Relaxed structures: Sr2BN2Br

In Sr2BN2Br, every Br atom was replaced by Cl or I. Each began in the structure of Sr2BN2Br, and the atoms and the lattice relaxed within its symmetry.

Sr2BN2Br (R-3m), relaxed in BLYP (Quantum ESPRESSO):
{"group": "R-3m", "cell": {"a": 4.185, "c": 27.351}, "sites": [["B", "3b", 0, 0, 0.5], ["Br", "3a", 0, 0, 0], ["N", "6c", 0, 0, 0.4506], ["Sr", "6c", 0, 0, 0.2472]]}

Sr2BN2Br (R-3m), relaxed in PBE (SIESTA):
{"group": "R-3m", "cell": {"a": 4.136, "c": 26.986}, "sites": [["B", "3b", 0, 0, 0.5], ["Br", "3a", 0, 0, 0], ["N", "6c", 0, 0, 0.4494], ["Sr", "6c", 0, 0, 0.2476]]}

Sr2BN2Cl (R-3m), relaxed in PBE (SIESTA):
{"group": "R-3m", "cell": {"a": 4.103, "c": 26.131}, "sites": [["B", "3b", 0, 0, 0.5], ["Cl", "3a", 0, 0, 0], ["N", "6c", 0, 0, 0.4478], ["Sr", "6c", 0, 0, 0.2509]]}

Sr2BN2I (R-3m), relaxed in BLYP (Quantum ESPRESSO):
{"group": "R-3m", "cell": {"a": 4.246, "c": 28.642}, "sites": [["B", "3b", 0, 0, 0.5], ["I", "3a", 0, 0, 0], ["N", "6c", 0, 0, 0.4528], ["Sr", "6c", 0, 0, 0.2426]]}

Sr2BN2I (R-3m), relaxed in PBE (SIESTA):
{"group": "R-3m", "cell": {"a": 4.193, "c": 28.192}, "sites": [["B", "3b", 0, 0, 0.5], ["I", "3a", 0, 0, 0], ["N", "6c", 0, 0, 0.4515], ["Sr", "6c", 0, 0, 0.243]]}

Sr2BN2Cl (R-3m), held on the lattice of Sr2BN2Br, relaxed in PBEsol (VASP):
{"group": "R-3m", "cell": {"a": 4.085, "c": 26.436}, "sites": [["B", "3b", 0, 0, 0.5], ["Cl", "3a", 0, 0, 0], ["N", "6c", 0, 0, 0.4489], ["Sr", "6c", 0, 0, 0.2505]]}

Sr2BN2Cl (R-3m), held on the lattice of Sr2BN2Br, relaxed in PBE (SIESTA):
{"group": "R-3m", "cell": {"a": 4.136, "c": 26.985}, "sites": [["B", "3b", 0, 0, 0.5], ["Cl", "3a", 0, 0, 0], ["N", "6c", 0, 0, 0.4492], ["Sr", "6c", 0, 0, 0.2496]]}
